Relaxed structures: LaScPt2Ge2

In LaScPt2Ge2, a fraction x of the La atoms was replaced by Pr. Every composition used one cell of 12 atoms with 2 of these sites, and the atoms and the lattice relaxed.

LaScPt2Ge2 (C2/m), relaxed in PBEsol (VASP):
{"group": "C2/m", "cell": {"a": 7.562, "b": 4.353, "c": 7.058, "beta": 90.08}, "sites": [["Ge", "4i", 0.1664, 0.5, 0.7102], ["La", "2a", 0, 0, 0], ["Pt", "4i", 0.1665, 0.5, 0.309], ["Sc", "2c", 0, 0, 0.5]]}

PrScPt2Ge2 (C2/m), spin-polarized, relaxed in PBEsol (VASP):
{"group": "C2/m", "cell": {"a": 7.535, "b": 4.339, "c": 6.88, "beta": 90.06}, "sites": [["Ge", "4i", 0.1665, 0.5, 0.717], ["Pr", "2a", 0, 0, 0], ["Pt", "4i", 0.1664, 0.5, 0.2999], ["Sc", "2c", 0, 0, 0.5]]}
